Relaxed structures: SrCoNO2

A uniaxial stress strained SrCoNO2 along [110]. Positive strain is tensile. Indices refer to the conventional cell of the ordered crystal (P4/mmm). The atoms and the rest of the lattice relaxed, so that the only stress is the imposed one.

SrCoNO2 (P4/mmm), +0.8% uniaxial strain along [110], spin-polarized, relaxed in PBEsol (VASP):
{"group": "Cmmm", "cell": {"a": 5.638, "b": 5.696, "c": 3.431}, "sites": [["Co", "2a", 0, 0, 0], ["N", "2d", 0, 0, 0.5], ["O", "4e", 0.25, 0.25, 0], ["Sr", "2c", 0, 0.5, 0.5]]}

SrCoNO2 (P4/mmm), +1.6% uniaxial strain along [110], spin-polarized, relaxed in PBEsol (VASP):
{"group": "Cmmm", "cell": {"a": 5.626, "b": 5.741, "c": 3.428}, "sites": [["Co", "2a", 0, 0, 0], ["N", "2d", 0, 0, 0.5], ["O", "4e", 0.25, 0.25, 0], ["Sr", "2c", 0, 0.5, 0.5]]}

SrCoNO2 (P4/mmm), +2.4% uniaxial strain along [110], spin-polarized, relaxed in PBEsol (VASP):
{"group": "Cmmm", "cell": {"a": 5.613, "b": 5.786, "c": 3.425}, "sites": [["Co", "2a", 0, 0, 0], ["N", "2d", 0, 0, 0.5], ["O", "4e", 0.25, 0.25, 0], ["Sr", "2c", 0, 0.5, 0.5]]}

SrCoNO2 (P4/mmm), +2.4% uniaxial strain along [110], other dimensions held, spin-polarized, relaxed in PBEsol (VASP):
{"group": "Cmmm", "cell": {"a": 5.65, "b": 5.786, "c": 3.434}, "sites": [["Co", "2a", 0, 0, 0], ["N", "2d", 0, 0, 0.5], ["O", "4e", 0.25, 0.25, 0], ["Sr", "2c", 0, 0.5, 0.5]]}
